Crystal record: KHgCl3 (Pm-3m)

This crystal was derived from CsCdCl3 (Pm-3m) by replacing Cs by K, then replacing Cd by Hg.

Method
PBEsol: plane-wave DFT (VASP), gave the structure
PET-OMAD-S: machine-learned potential, relaxed for itself

Computing times, on virtual CPUs of a shared server
Method | k-points | One run
PBEsol (VASP) | 8×8×8 | 36 s on 1 CPU
PET-OMAD-S | n/a | under 1 s on 1 CPU
One run is the wall time to compute the 5-atom cell from scratch, at fixed geometry with those k-points, plus any analysis of its bands, orbitals and charges, which differs between methods.

A machine-learned potential finds that this structure, once disturbed, distorts and gains at least 56 meV per atom. The density of states is a broadened average over interpolated bands, and can be 20% or more from the value at the Fermi level itself.

Structure
The crystal is cubic (Pm-3m). Its primitive cell in POSCAR format:
KHgCl3
1.0
5.2342 0 0
0 5.2342 0
0 0 5.2342
Cl Hg K
3 1 1
Direct
0 0.5 0.5
0.5 0.5 0
0.5 0 0.5
0.5 0.5 0.5
0 0 0

Stability
At 0 K, PBEsol finds it unstable, with imaginary vibration at the zone centre (down to 47i cm⁻¹).

Properties
Property | PBEsol | PET-OMAD-S
Formation energy (eV/atom) | −1.142 | −1.151
Volume per atom (Å³) | 28.68 | 28.43
Bulk modulus (GPa) | 34 | 34
Density of states at E_F (states/eV per atom) | 0.09 | n/a
Shear modulus (GPa) | 10 | 10
Debye temperature from elasticity (K) | 169 | 169
Highest phonon at Γ (cm⁻¹) | 240 | 239

It has no band gap in PBEsol, and the states at the Fermi level are mainly Cl p and Hg d. Local-orbital vdW-DF-cx in the program SIESTA disagrees on the formation energy, giving −1.588 eV/atom.